Relaxed structures: RuNi4Al5

Films of RuNi4Al5 were cut with (110) or (101) faces. Each has the bulk's composition, and bare surfaces. Indices refer to the conventional cell of the ordered crystal (P4/m). On the cubic axes of the simpler crystal in which Ni and Ru aren't told apart, (110) is of the type {310} and (101) is of the type {521}. The in-plane lattice was held at the bulk's, and all atoms relaxed.

The (110) surface of RuNi4Al5 (P4/m), 13.6 Å film, relaxed in PBEsol:
30
Lattice="2.9303 0 0 0 9.0721 0 0 0 25.7405" pbc="T T F"
Al 1.465 5.7 6.64
Ni 0 0.774 6.718
Al 1.465 2.625 7.314
Ni 0 7.353 7.54
Ru 0 4.507 8.239
Al 1.465 0.02 8.394
Ni 0 1.835 9.284
Al 1.465 6.358 9.282
Al 1.465 3.627 10.132
Ni 0 8.179 10.154
Al 1.465 0.94 11.048
Ni 0 5.411 11.077
Ni 0 2.76 11.967
Al 1.465 7.228 11.956
Ru 0 0 12.87
Al 1.465 4.536 12.87
Al 1.465 1.844 13.785
Ni 0 6.312 13.774
Ni 0 3.662 14.664
Al 1.465 8.132 14.692
Ni 0 0.893 15.587
Al 1.465 5.445 15.609
Al 1.465 2.714 16.459
Ni 0 7.237 16.457
Al 1.465 9.052 17.347
Ru 0 4.565 17.501
Ni 0 1.719 18.2
Al 1.465 6.447 18.426
Ni 0 8.299 19.022
Al 1.465 3.372 19.101

The (101) surface of RuNi4Al5 (P4/m), 10.7 Å film, relaxed in PBEsol:
40
Lattice="6.415 0 0 0 7.0525 0 0 0 23.1316" pbc="T T F"
Al 1.93 6.926 6.639
Ni 5.055 3.565 6.778
Al 5.74 1.202 7.035
Ni 2.679 4.716 7.19
Al 3.197 2.322 7.526
Ru 6.358 5.873 7.525
Al 0.708 3.492 7.964
Ni 3.847 0.011 8.1
Ni 1.314 1.156 8.652
Al 4.45 4.694 8.718
Ni 5.131 2.283 9.184
Al 1.916 5.822 9.168
Ni 2.541 3.408 9.706
Al 5.786 6.997 9.692
Al 3.223 1.088 10.212
Ru 0.011 4.603 10.227
Al 0.63 2.223 10.768
Ni 3.854 5.825 10.818
Al 4.455 3.425 11.296
Ni 1.322 6.951 11.293
Ni 5.093 1.066 11.838
Al 1.96 4.593 11.836
Ni 2.561 2.192 12.314
Al 5.785 5.794 12.363
Ru 6.404 3.415 12.905
Al 3.192 6.929 12.919
Al 0.629 1.02 13.44
Ni 3.874 4.61 13.425
Ni 1.284 5.735 13.947
Al 4.499 2.196 13.963
Al 1.965 3.323 14.414
Ni 5.101 6.861 14.48
Ni 2.568 0.954 15.032
Al 5.707 4.525 15.168
Ru 0.057 2.144 15.607
Al 3.218 5.695 15.606
Ni 3.736 3.302 15.942
Al 0.674 6.815 16.097
Ni 1.359 4.453 16.353
Al 4.485 1.091 16.492
